Relaxed structures: GeSbTe3

A uniaxial stress strained GeSbTe3 along [1-100]. Positive strain is tensile. The atoms and the rest of the lattice relaxed, so that the only stress is the imposed one.

GeSbTe3 (R3m), relaxed in vdW-DF3-opt1 (Quantum ESPRESSO):
{"group": "R3m", "cell": {"a": 4.121, "c": 30.13}, "sites": [["Ge", "3a", 0, 0, 0.9992], ["Sb", "3a", 0, 0, 0.2009], ["Te", "3a", 0, 0, 0.3829], ["Te", "3a", 0, 0, 0.5996], ["Te", "3a", 0, 0, 0.8065]]}

GeSbTe3 (R3m), relaxed in optB88-vdW (VASP):
{"group": "R3m", "cell": {"a": 4.171, "c": 31.031}, "sites": [["Ge", "3a", 0, 0, 0.9991], ["Sb", "3a", 0, 0, 0.2014], ["Te", "3a", 0, 0, 0.3816], ["Te", "3a", 0, 0, 0.5983], ["Te", "3a", 0, 0, 0.8087]]}

GeSbTe3 (R3m), relaxed in LDA (CP2K):
{"group": "R3m", "cell": {"a": 4.086, "c": 29.95}, "sites": [["Ge", "3a", 0, 0, 0.9984], ["Sb", "3a", 0, 0, 0.2014], ["Te", "3a", 0, 0, 0.3819], ["Te", "3a", 0, 0, 0.6001], ["Te", "3a", 0, 0, 0.8074]]}

GeSbTe3 (R3m), -0.8% uniaxial strain along [1-100], relaxed in r2SCAN+rVV10 (our DFT code):
{"group": "Cm", "cell": {"a": 7.032, "b": 4.106, "c": 10.69, "beta": 102.35}, "sites": [["Ge", "2a", 0.497, 0.5, 0.9919], ["Sb", "2a", 0.2035, 0, 0.6094], ["Te", "2a", 0.0988, 0.5, 0.7963], ["Te", "2a", 0.3122, 0.5, 0.4347], ["Te", "2a", 0.3777, 0, 0.1349]]}

GeSbTe3 (R3m), -0.8% uniaxial strain along [1-100], relaxed in rVV10 (our DFT code):
{"group": "Cm", "cell": {"a": 7.24, "b": 4.229, "c": 10.632, "beta": 102.71}, "sites": [["Ge", "2a", 0, 0, 0.9997], ["Sb", "2a", 0.2987, 0.5, 0.3973], ["Te", "2a", 0.1187, 0.5, 0.8533], ["Te", "2a", 0.1911, 0, 0.5758], ["Te", "2a", 0.4024, 0, 0.2066]]}

GeSbTe3 (R3m), -0.8% uniaxial strain along [1-100], relaxed in optB88-vdW (VASP):
{"group": "Cm", "cell": {"a": 7.167, "b": 4.186, "c": 10.627, "beta": 102.66}, "sites": [["Ge", "2a", 0.4985, 0.5, 0.9971], ["Sb", "2a", 0.202, 0, 0.6044], ["Te", "2a", 0.0984, 0.5, 0.795], ["Te", "2a", 0.3095, 0.5, 0.4263], ["Te", "2a", 0.3807, 0, 0.1446]]}

GeSbTe3 (R3m), -0.8% uniaxial strain along [1-100], relaxed in LDA (CP2K):
{"group": "Cm", "cell": {"a": 7.02, "b": 4.1, "c": 10.268, "beta": 102.82}, "sites": [["Ge", "2a", 0.4982, 0.5, 0.9952], ["Sb", "2a", 0.2017, 0, 0.6043], ["Te", "2a", 0.1001, 0.5, 0.8], ["Te", "2a", 0.3079, 0.5, 0.4225], ["Te", "2a", 0.3812, 0, 0.1453]]}

GeSbTe3 (R3m), -1.6% uniaxial strain along [1-100], relaxed in r2SCAN+rVV10 (our DFT code):
{"group": "Cm", "cell": {"a": 6.975, "b": 4.122, "c": 10.687, "beta": 101.99}, "sites": [["Ge", "2a", 0.4959, 0.5, 0.9918], ["Sb", "2a", 0.204, 0, 0.6094], ["Te", "2a", 0.0995, 0.5, 0.7965], ["Te", "2a", 0.3126, 0.5, 0.4346], ["Te", "2a", 0.377, 0, 0.135]]}

GeSbTe3 (R3m), -1.6% uniaxial strain along [1-100], relaxed in rVV10 (our DFT code):
{"group": "Cm", "cell": {"a": 7.182, "b": 4.249, "c": 10.613, "beta": 101.93}, "sites": [["Ge", "2a", 0.5, 0.5, 0.9997], ["Sb", "2a", 0.2979, 0.5, 0.3972], ["Te", "2a", 0.1206, 0.5, 0.8534], ["Te", "2a", 0.189, 0, 0.5758], ["Te", "2a", 0.4034, 0, 0.2065]]}

GeSbTe3 (R3m), -1.6% uniaxial strain along [1-100], relaxed in optB88-vdW (VASP):
{"group": "Cm", "cell": {"a": 7.109, "b": 4.205, "c": 10.613, "beta": 101.99}, "sites": [["Ge", "2a", 0.4981, 0.5, 0.9971], ["Sb", "2a", 0.2026, 0, 0.6044], ["Te", "2a", 0.0981, 0.5, 0.7949], ["Te", "2a", 0.3112, 0.5, 0.4262], ["Te", "2a", 0.3791, 0, 0.1447]]}

GeSbTe3 (R3m), -1.6% uniaxial strain along [1-100], relaxed in LDA (CP2K):
{"group": "Cm", "cell": {"a": 6.963, "b": 4.117, "c": 10.271, "beta": 102.26}, "sites": [["Ge", "2a", 0.4978, 0.5, 0.9951], ["Sb", "2a", 0.2021, 0, 0.6045], ["Te", "2a", 0.0999, 0.5, 0.8], ["Te", "2a", 0.3092, 0.5, 0.4228], ["Te", "2a", 0.3801, 0, 0.145]]}

GeSbTe3 (R3m), -2.4% uniaxial strain along [1-100], relaxed in r2SCAN+rVV10 (our DFT code):
{"group": "Cm", "cell": {"a": 6.914, "b": 4.145, "c": 10.66, "beta": 101.24}, "sites": [["Ge", "2a", 0.0057, 0, 0.0082], ["Sb", "2a", 0.2944, 0.5, 0.3906], ["Te", "2a", 0.1258, 0.5, 0.8649], ["Te", "2a", 0.1846, 0, 0.5656], ["Te", "2a", 0.4004, 0, 0.2033]]}

GeSbTe3 (R3m), -2.4% uniaxial strain along [1-100], relaxed in rVV10 (our DFT code):
{"group": "Cm", "cell": {"a": 7.127, "b": 4.304, "c": 10.459, "beta": 99.4}, "sites": [["Ge", "2a", 0.4998, 0.5, 0.0008], ["Sb", "2a", 0.206, 0, 0.6022], ["Te", "2a", 0.0916, 0.5, 0.7937], ["Te", "2a", 0.3223, 0.5, 0.4228], ["Te", "2a", 0.3694, 0, 0.1479]]}

GeSbTe3 (R3m), -2.4% uniaxial strain along [1-100], relaxed in vdW-DF3-opt1 (Quantum ESPRESSO):
{"group": "Cm", "cell": {"a": 6.965, "b": 4.209, "c": 10.194, "beta": 100.4}, "sites": [["Ge", "2a", 0.0008, 0, 0.0022], ["Sb", "2a", 0.2964, 0.5, 0.3976], ["Te", "2a", 0.1245, 0.5, 0.8504], ["Te", "2a", 0.1851, 0, 0.5814], ["Te", "2a", 0.404, 0, 0.201]]}

GeSbTe3 (R3m), -2.4% uniaxial strain along [1-100], relaxed in optB88-vdW (VASP):
{"group": "Cm", "cell": {"a": 7.05, "b": 4.255, "c": 10.479, "beta": 99.89}, "sites": [["Ge", "2a", 0.4965, 0.5, 0.9976], ["Sb", "2a", 0.2064, 0, 0.6038], ["Te", "2a", 0.0949, 0.5, 0.7951], ["Te", "2a", 0.3211, 0.5, 0.4248], ["Te", "2a", 0.3702, 0, 0.146]]}

GeSbTe3 (R3m), -2.4% uniaxial strain along [1-100], relaxed in LDA (CP2K):
{"group": "Cm", "cell": {"a": 6.903, "b": 4.149, "c": 10.22, "beta": 101.25}, "sites": [["Ge", "2a", 0.0028, 0, 0.0047], ["Sb", "2a", 0.2966, 0.5, 0.3958], ["Te", "2a", 0.1228, 0.5, 0.8545], ["Te", "2a", 0.1877, 0, 0.5778], ["Te", "2a", 0.401, 0, 0.2]]}

GeSbTe3 (R3m), -2.4% uniaxial strain along [1-100], other dimensions held, relaxed in r2SCAN+rVV10 (our DFT code):
{"group": "Cm", "cell": {"a": 6.919, "b": 4.093, "c": 10.673, "beta": 102.48}, "sites": [["Ge", "2a", 0.4977, 0.5, 0.9922], ["Sb", "2a", 0.2016, 0, 0.6087], ["Te", "2a", 0.1009, 0.5, 0.7973], ["Te", "2a", 0.3074, 0.5, 0.4325], ["Te", "2a", 0.3816, 0, 0.1366]]}

GeSbTe3 (R3m), -2.4% uniaxial strain along [1-100], other dimensions held, relaxed in rVV10 (our DFT code):
{"group": "Cm", "cell": {"a": 7.123, "b": 4.214, "c": 10.613, "beta": 102.93}, "sites": [["Ge", "2a", 0.5, 0.5, 0.0001], ["Sb", "2a", 0.1999, 0, 0.6024], ["Te", "2a", 0.0997, 0.5, 0.7945], ["Te", "2a", 0.3046, 0.5, 0.4224], ["Te", "2a", 0.385, 0, 0.1479]]}

GeSbTe3 (R3m), -2.4% uniaxial strain along [1-100], other dimensions held, relaxed in optB88-vdW (VASP):
{"group": "Cm", "cell": {"a": 7.051, "b": 4.171, "c": 10.609, "beta": 102.8}, "sites": [["Ge", "2a", 0.4992, 0.5, 0.9972], ["Sb", "2a", 0.2002, 0, 0.6038], ["Te", "2a", 0.1002, 0.5, 0.7959], ["Te", "2a", 0.3049, 0.5, 0.4242], ["Te", "2a", 0.3846, 0, 0.1462]]}

GeSbTe3 (R3m), -2.4% uniaxial strain along [1-100], other dimensions held, relaxed in LDA (CP2K):
{"group": "Cm", "cell": {"a": 6.906, "b": 4.085, "c": 10.246, "beta": 102.98}, "sites": [["Ge", "2a", 0.4989, 0.5, 0.9953], ["Sb", "2a", 0.1998, 0, 0.6037], ["Te", "2a", 0.1018, 0.5, 0.8011], ["Te", "2a", 0.3034, 0.5, 0.4203], ["Te", "2a", 0.3851, 0, 0.1469]]}
